Relaxed structures: V4W3Cr

One point defect at a time was put into V4W3Cr: Cr-on-V antisite (8-fold site); V vacancy (14-fold site). The perfect cell has 32 atoms. Its lattice was held, and the atoms relaxed.

V4W3Cr (P4/mmm), relaxed in PBEsol:
{"group": "P4/mmm", "cell": {"a": 3.013, "c": 12.03}, "sites": [["Cr", "1d", 0.5, 0.5, 0.5], ["V", "2g", 0, 0, 0.1279], ["V", "2g", 0, 0, 0.3835], ["W", "1c", 0.5, 0.5, 0], ["W", "2h", 0.5, 0.5, 0.2552]]}

A neutral Cr-on-V antisite (8-fold site) in V4W3Cr (P4/mmm), 32-atom cell, relaxed in r2SCAN:
{"group": "I4mm", "cell": {"a": 6.061, "c": 24.211}, "sites": [["Cr", "2a", 0, 0, 0.0639], ["Cr", "8c", 0.2499, 0.2499, 0.7498], ["V", "2a", 0, 0, 0.1918], ["V", "2a", 0, 0, 0.3083], ["V", "2a", 0, 0, 0.4361], ["V", "2a", 0, 0, 0.564], ["V", "2a", 0, 0, 0.6918], ["V", "2a", 0, 0, 0.8081], ["V", "2a", 0, 0, 0.9361], ["V", "4b", 0, 0.5, 0.064], ["V", "4b", 0, 0.5, 0.1914], ["V", "4b", 0, 0.5, 0.3082], ["V", "4b", 0, 0.5, 0.4364], ["W", "8c", 0.2487, 0.2487, 0.127], ["W", "8c", 0.2488, 0.2488, 0.0005], ["W", "8c", 0.2499, 0.2499, 0.3727]]}

A neutral Cr-on-V antisite (8-fold site) in V4W3Cr (P4/mmm), 32-atom cell, relaxed in PBEsol:
{"group": "I4mm", "cell": {"a": 6.026, "c": 24.06}, "sites": [["Cr", "2a", 0, 0, 0.0639], ["Cr", "8c", 0.2499, 0.2499, 0.7498], ["V", "2a", 0, 0, 0.1916], ["V", "2a", 0, 0, 0.3084], ["V", "2a", 0, 0, 0.4361], ["V", "2a", 0, 0, 0.564], ["V", "2a", 0, 0, 0.6917], ["V", "2a", 0, 0, 0.8083], ["V", "2a", 0, 0, 0.9362], ["V", "4b", 0, 0.5, 0.064], ["V", "4b", 0, 0.5, 0.1914], ["V", "4b", 0, 0.5, 0.3083], ["V", "4b", 0, 0.5, 0.4364], ["W", "8c", 0.2489, 0.2489, 0.1271], ["W", "8c", 0.249, 0.249, 0.0005], ["W", "8c", 0.2499, 0.2499, 0.3726]]}

A neutral V vacancy (14-fold site) in V4W3Cr (P4/mmm), 32-atom cell, relaxed in r2SCAN:
{"group": "I4mm", "cell": {"a": 6.061, "c": 24.211}, "sites": [["Cr", "8c", 0.2496, 0.2496, 0.2489], ["V", "2a", 0, 0, 0.0636], ["V", "2a", 0, 0, 0.3055], ["V", "2a", 0, 0, 0.4352], ["V", "2a", 0, 0, 0.5636], ["V", "2a", 0, 0, 0.6917], ["V", "2a", 0, 0, 0.8091], ["V", "2a", 0, 0, 0.9369], ["V", "4b", 0, 0.5, 0.0652], ["V", "4b", 0, 0.5, 0.1922], ["V", "4b", 0, 0.5, 0.3071], ["V", "4b", 0, 0.5, 0.4359], ["W", "8c", 0.2453, 0.2453, 0.1293], ["W", "8c", 0.2493, 0.2493, 0.5006], ["W", "8c", 0.2498, 0.2498, 0.3718]]}

A neutral V vacancy (14-fold site) in V4W3Cr (P4/mmm), 32-atom cell, relaxed in PBEsol:
{"group": "I4mm", "cell": {"a": 6.026, "c": 24.06}, "sites": [["Cr", "8c", 0.2494, 0.2494, 0.749], ["V", "2a", 0, 0, 0.0637], ["V", "2a", 0, 0, 0.3054], ["V", "2a", 0, 0, 0.4353], ["V", "2a", 0, 0, 0.5638], ["V", "2a", 0, 0, 0.6916], ["V", "2a", 0, 0, 0.8088], ["V", "2a", 0, 0, 0.9369], ["V", "4b", 0, 0.5, 0.0651], ["V", "4b", 0, 0.5, 0.1921], ["V", "4b", 0, 0.5, 0.3073], ["V", "4b", 0, 0.5, 0.4359], ["W", "8c", 0.2457, 0.2457, 0.1293], ["W", "8c", 0.2494, 0.2494, 0.5006], ["W", "8c", 0.2496, 0.2496, 0.3717]]}
